Relaxed structures: Al3NbMo4

Biaxial strain was applied to Al3NbMo4 in the (100) plane. Positive strain is tensile. Indices refer to the conventional cell of the ordered crystal (P4/mmm). On the cubic axes of the simpler crystal in which Nb and Al aren't told apart, (100) is of the type {110}. The atoms and the rest of the lattice relaxed, so that the only stress is the imposed one.

Al3NbMo4 (P4/mmm), -0.5% biaxial strain in the (100) plane, relaxed in r2SCAN (VASP):
{"group": "Pmmm", "cell": {"a": 4.654, "b": 4.689, "c": 5.727}, "sites": [["Al", "1a", 0, 0, 0], ["Al", "1c", 0, 0, 0.5], ["Al", "1f", 0.5, 0.5, 0], ["Mo", "2r", 0, 0.5, 0.2198], ["Mo", "2s", 0.5, 0, 0.2198], ["Nb", "1h", 0.5, 0.5, 0.5]]}

Al3NbMo4 (P4/mmm), -0.5% biaxial strain in the (100) plane, relaxed in PBEsol (VASP):
{"group": "Pmmm", "cell": {"a": 4.627, "b": 4.662, "c": 5.697}, "sites": [["Al", "1a", 0, 0, 0], ["Al", "1c", 0, 0, 0.5], ["Al", "1f", 0.5, 0.5, 0], ["Mo", "2r", 0, 0.5, 0.2216], ["Mo", "2s", 0.5, 0, 0.2216], ["Nb", "1h", 0.5, 0.5, 0.5]]}

Al3NbMo4 (P4/mmm), -1% biaxial strain in the (100) plane, relaxed in r2SCAN (VASP):
{"group": "Pmmm", "cell": {"a": 4.631, "b": 4.701, "c": 5.698}, "sites": [["Al", "1a", 0, 0, 0], ["Al", "1c", 0, 0, 0.5], ["Al", "1f", 0.5, 0.5, 0], ["Mo", "2r", 0, 0.5, 0.2204], ["Mo", "2s", 0.5, 0, 0.2204], ["Nb", "1h", 0.5, 0.5, 0.5]]}

Al3NbMo4 (P4/mmm), -1% biaxial strain in the (100) plane, relaxed in PBEsol (VASP):
{"group": "Pmmm", "cell": {"a": 4.603, "b": 4.675, "c": 5.669}, "sites": [["Al", "1a", 0, 0, 0], ["Al", "1c", 0, 0, 0.5], ["Al", "1f", 0.5, 0.5, 0], ["Mo", "2r", 0, 0.5, 0.2223], ["Mo", "2s", 0.5, 0, 0.2222], ["Nb", "1h", 0.5, 0.5, 0.5]]}

Al3NbMo4 (P4/mmm), -1.5% biaxial strain in the (100) plane, relaxed in r2SCAN (VASP):
{"group": "Pmmm", "cell": {"a": 4.607, "b": 4.713, "c": 5.669}, "sites": [["Al", "1a", 0, 0, 0], ["Al", "1c", 0, 0, 0.5], ["Al", "1f", 0.5, 0.5, 0], ["Mo", "2r", 0, 0.5, 0.2211], ["Mo", "2s", 0.5, 0, 0.2211], ["Nb", "1h", 0.5, 0.5, 0.5]]}

Al3NbMo4 (P4/mmm), -1.5% biaxial strain in the (100) plane, relaxed in PBEsol (VASP):
{"group": "Pmmm", "cell": {"a": 4.58, "b": 4.687, "c": 5.64}, "sites": [["Al", "1a", 0, 0, 0], ["Al", "1c", 0, 0, 0.5], ["Al", "1f", 0.5, 0.5, 0], ["Mo", "2r", 0, 0.5, 0.2229], ["Mo", "2s", 0.5, 0, 0.2229], ["Nb", "1h", 0.5, 0.5, 0.5]]}

Al3NbMo4 (P4/mmm), -1.5% biaxial strain in the (100) plane, other dimensions held, relaxed in r2SCAN (VASP):
{"group": "Pmmm", "cell": {"a": 4.607, "b": 4.678, "c": 5.669}, "sites": [["Al", "1a", 0, 0, 0], ["Al", "1c", 0, 0, 0.5], ["Al", "1f", 0.5, 0.5, 0], ["Mo", "2r", 0, 0.5, 0.2213], ["Mo", "2s", 0.5, 0, 0.2213], ["Nb", "1h", 0.5, 0.5, 0.5]]}

Al3NbMo4 (P4/mmm), -1.5% biaxial strain in the (100) plane, other dimensions held, relaxed in PBEsol (VASP):
{"group": "Pmmm", "cell": {"a": 4.58, "b": 4.65, "c": 5.64}, "sites": [["Al", "1a", 0, 0, 0], ["Al", "1c", 0, 0, 0.5], ["Al", "1f", 0.5, 0.5, 0], ["Mo", "2r", 0, 0.5, 0.2232], ["Mo", "2s", 0.5, 0, 0.2231], ["Nb", "1h", 0.5, 0.5, 0.5]]}
